Relaxed structures: TaMoS4

The amount of As in strained TaMoS4 was varied, by putting it in place of one S atom (next to 3 Ta) in cells of 24 and 6 atoms. In each cell the atoms and the lattice normal to the strained plane relaxed.

As substituting for S (next to 3 Ta) in TaMoS4 (P-6m2), under -1.2% of biaxial strain in the (0001) plane, 6.25% As, relaxed in PBE+D3(BJ) (VASP):
{"group": "P3m1", "cell": {"a": 6.376, "c": 12.155}, "sites": [["As", "1a", 0, 0, 0.1555], ["Mo", "1a", 0, 0, 0.5009], ["Mo", "3d", 0.5001, 0.0003, 0.5008], ["S", "1a", 0, 0, 0.8624], ["S", "1c", "2/3", "1/3", 0.3728], ["S", "1c", "2/3", "1/3", 0.6284], ["S", "3d", 0.0005, 0.5002, 0.1297], ["S", "3d", 0.0022, 0.5011, 0.8657], ["S", "3d", 0.1666, 0.3332, 0.3733], ["S", "3d", 0.1667, 0.3335, 0.6284], ["Ta", "1c", "2/3", "1/3", 0.9995], ["Ta", "3d", 0.1636, 0.3271, 0.9956]]}

As substituting for S (next to 3 Ta) in TaMoS4 (P-6m2), under -1.2% of biaxial strain in the (0001) plane, 25% As, relaxed in PBE+D3(BJ) (VASP):
6
Lattice="1.5941 -2.7611 0 1.5941 2.7611 0 0 0 12.6239" pbc="T T T"
As 1.594 0.92 1.857
S 1.594 -0.92 4.827
Mo 1.594 0.92 6.382
S 1.594 -0.92 7.932
S 1.594 0.92 10.797
Ta 1.594 -0.92 12.389
